Magnetic moments of Ba4VRe2O12 (R-3m)

The starting structure is that of Ba4CoRe2O12 (R-3m), with Co replaced by V.

VASP relaxed the atoms and the lattice in PBE+U, with PBE PAW potentials (O, V_pv, Ba_sv_GW, Re), a 520 eV cutoff, Gaussian smearing of 0.05 eV, U = 3.25 eV on V d and 5×5×5 k-points along the computed cell's own vectors. r2SCAN was run once at that geometry, with no U, from the same starting spins. The spins are collinear and spin–orbit coupling is left out, so no moment has an orbital part. An atom's moment is the part within a sphere round it, so the atoms' moments needn't add up to the cell's. In a test, such moments on V to Ni lay typically 0.2 to 0.4 μB from measured ordered moments.

Computing times, on virtual CPUs of a shared server
Method | k-points | Work | Runs | Total CPU time
PBE+U (VASP) | 5×5×5 | 1 cell of 19 atoms, relaxed | 3 | 2 h
r2SCAN (VASP) | 5×5×5 | 1 cell of 19 atoms, fixed geometry | 1 | 59 min
A total includes any relaxation, mostly from another method's geometry, and further runs for band edges, spin states, other properties or references, whose cells and meshes can differ.

The PBE+U formation energy is against the pure elements, each relaxed by the same method but with no U on V. It includes the fitted corrections of Wang et al. (2021) that the Materials Project uses: −0.687 eV for each O and −1.700 eV for each V. In a test on known compounds, such values lay typically 0.05 eV per atom from measured enthalpies, and over 0.18 in one case of ten. It doesn't show whether the crystal is stable against other compounds.

The crystal is trigonal, R-3m (No. 166, hexagonal axes), with a = 5.757 Å, c = 28.091 Å. These and the sites are of the conventional cell, and the computed one has 19 atoms.

Element | Site | Position | Spin moment in PBE+U (μB) | Spin moment in r2SCAN (μB)
O | 18h | 0.1740, 0.3479, 0.0428 | −0.01 | −0.01
O | 18h | 0.0187, 0.5093, 0.1203 | 0.03 | 0.03
V | 3a | 0, 0, 0 | 2.27 | 2.07
Ba | 6c | 0, 0, 0.2905 | 0.00 | 0.00
Ba | 6c | 0, 0, 0.1320 | 0.00 | 0.00
Re | 6c | 0, 0, 0.4180 | 0.18 | 0.27

Property | Method and value
Net spin moment of the 19-atom cell | PBE+U gives 3.00 μB, r2SCAN gives 3.00 μB
Formation energy | PBE+U gives −2.778 eV/atom
Volume | PBE+U gives 14.14 Å³ per atom

In PBE+U the state given has parallel spins, and a gap at the computed k-points. Its spins started with sizes of 3 μB on V and 1 μB on Re. The crystal was relaxed from a start with parallel spins. No other order was tried, so the true one is left open. The relaxation kept the symmetry of the atoms and their starting spins. Any distortions of under 0.02 Å were then averaged out.